Computed properties of Ti2Pd2GeSi (Pmn21)

This crystal was built from Ti2Ni2GeSi (Pmn21; itself made from TiNiSi by substitution) by replacing Ni by Pd.

How was it computed?
Structure relaxed by PBE in the program VASP. Relaxed separately: the machine-learned potential SevenNet-0.

Computing times, on virtual CPUs of a shared server
Method | k-points | One run
PBE (VASP) | 8×5×4 | 2.7 min on 4 CPUs
revTPSS (VASP) | 8×5×4 | 8.3 min on 6 CPUs
SevenNet-0 | n/a | under 1 s on 1 CPU
One run is the wall time to compute the 12-atom cell from scratch, at fixed geometry with those k-points, plus any analysis of its bands, orbitals and charges, which differs between methods.

The density of states is a broadened average over interpolated bands, and can be 20% or more from the value at the Fermi level itself. A review of the runs doubts the density of states, as the average over energy may be far from the value at the Fermi level itself, and can even change the other way.

Where are the atoms?
The crystal is orthorhombic (Pmn21). Its primitive cell in extended XYZ format, in Å:
12
Lattice="3.8321 0 0 0 6.3991 0 0 0 7.5206" pbc="T T T"
Si 0 3.2 4.701
Si 1.916 3.199 0.941
Ti 0 4.983 1.354
Ti 1.916 4.571 6.169
Ti 0 1.828 2.409
Ti 1.916 1.416 5.114
Pd 0 5.662 4.222
Pd 1.916 3.812 3.296
Pd 0 2.587 7.057
Pd 1.916 0.737 0.462
Ge 1.916 0.017 2.819
Ge 0 6.382 6.579

What does the calculation predict?
Property | Method and value
Formation energy (eV/atom) | PBE gives −0.776, SevenNet-0 gives −0.811
Volume per atom (Å³) | PBE gives 15.37, SevenNet-0 gives 15.41
Bulk modulus (GPa) | SevenNet-0 gives 149
Density of states within 0.4 eV of E_F (states/eV per atom) | PBE gives 0.50

It has no band gap in PBE, and the states at the Fermi level are mainly Ti d and Pd d.

What is known of its stability?
At 0 K, SevenNet-0 finds no imaginary vibration in a supercell of 48 atoms.